Relaxed structures: WMo3S8

In WMo3S8, every W atom was replaced by Ti, Sn or Re. Each began in the structure of WMo3S8, and the atoms and the lattice relaxed within its symmetry.

TiMo3S8 (Imm2), relaxed in LDA (SIESTA):
{"group": "Imm2", "cell": {"a": 3.149, "b": 23.417, "c": 5.491}, "sites": [["Mo", "2a", 0, 0, 0.3365], ["Mo", "4d", 0, 0.2501, 0.6655], ["S", "4d", 0, 0.0663, 0.6684], ["S", "4d", 0, 0.1838, 0.3329], ["S", "4d", 0, 0.3161, 0.3323], ["S", "4d", 0, 0.4346, 0.6694], ["Ti", "2b", 0, 0.5, 0.3264]]}

SnMo3S8 (Imm2), unstable to distortion according to a learned potential, relaxed in LDA (SIESTA):
{"group": "Imm2", "cell": {"a": 3.196, "b": 23.353, "c": 5.781}, "sites": [["Mo", "2a", 0, 0, 0.6677], ["Mo", "4d", 0, 0.2498, 0.3355], ["S", "4d", 0, 0.0687, 0.3616], ["S", "4d", 0, 0.1852, 0.6669], ["S", "4d", 0, 0.3151, 0.6664], ["S", "4d", 0, 0.4321, 0.3077], ["Sn", "2b", 0, 0.5, 0.656]]}

ReMo3S8 (Imm2), relaxed in r2SCAN+rVV10 (VASP):
{"group": "Imm2", "cell": {"a": 3.167, "b": 24.745, "c": 5.511}, "sites": [["Mo", "2a", 0, 0, 0.6845], ["Mo", "4d", 0, 0.25, 0.3339], ["Re", "2b", 0, 0.5, 0.6481], ["S", "4d", 0, 0.0604, 0.3332], ["S", "4d", 0, 0.1871, 0.6667], ["S", "4d", 0, 0.3129, 0.6672], ["S", "4d", 0, 0.4352, 0.3327]]}
